Crystal record: NbW6CN6 (P3m1)

The starting structure is that of WN (P-6m2), with 1/7 of the W replaced by Nb and 1/7 of the N replaced by C in one ordered arrangement.

r2SCAN: meta-GGA DFT (our DFT code), gave the structure
PBEsol: plane-wave DFT (our DFT code), relaxed for itself
PET-OMat-S: machine-learned potential, relaxed for itself
r2SCAN+rVV10: meta-GGA DFT (our DFT code), relaxed for itself

Computing times, on virtual CPUs of a shared Intel Xeon server
Method | k-points | One run
r2SCAN (our DFT code) | 13×13×2 | 2.5 min on 1 CPU
r2SCAN (VASP) | 13×13×2 | not given
PBEsol (our DFT code) | 13×13×2 | 62 s on 1 CPU
r2SCAN+rVV10 (our DFT code) | 13×13×2 | 90 s on 1 CPU
HSE06 (our DFT code) | 12×12×2 | 91 s on 8 CPUs
PET-OMat-S | n/a | under 1 s on 1 CPU
PBEsol+DMFT (w2dynamics) | 16×16×2 | not given
One run is the wall time to compute the 14-atom cell from scratch, at fixed geometry with those k-points, plus any analysis of its bands, orbitals and charges, which differs between methods. DMFT's k-points and times are for primitive cells, which can have fewer atoms, and one run covers its bands and all the iterations of its loop.

The formation energy's elemental references include diamond-cubic C. The density of states is a broadened average over interpolated bands, and can be 20% or more from the value at the Fermi level itself.

data_NbW6CN6
_symmetry_space_group_name_H-M 'P3m1'
_symmetry_Int_Tables_number 156
_cell_length_a 2.878
_cell_length_b 2.878
_cell_length_c 20.094
_cell_angle_alpha 90
_cell_angle_beta 90
_cell_angle_gamma 120
loop_
_atom_site_label
_atom_site_fract_x
_atom_site_fract_y
_atom_site_fract_z
C1 0 0 0.8576
N1 0 0 0.9985
N2 0 0 0.1413
N3 0 0 0.2857
N4 0 0 0.4299
N5 0 0 0.5692
N6 0 0 0.7179
Nb1 0.3333 0.6667 0.6435
W1 0.3333 0.6667 0.0708
W2 0.3333 0.6667 0.2137
W3 0.3333 0.6667 0.3568
W4 0.3333 0.6667 0.4998
W5 0.3333 0.6667 0.7876
W6 0.3333 0.6667 0.9278

Property | r2SCAN | PBEsol | PET-OMat-S | r2SCAN+rVV10
Formation energy (eV/atom) | −0.364 | −0.452 | −0.366 | −0.432
Bulk modulus (GPa) | n/a | 397 | 355 | n/a
Density of states within 0.4 eV of E_F (states/eV per atom) | 0.42 | 0.42 | n/a | 0.41
Shear modulus (GPa) | n/a | 193 | 150 | n/a

At 0 K, PBEsol finds no imaginary vibration at the zone centre.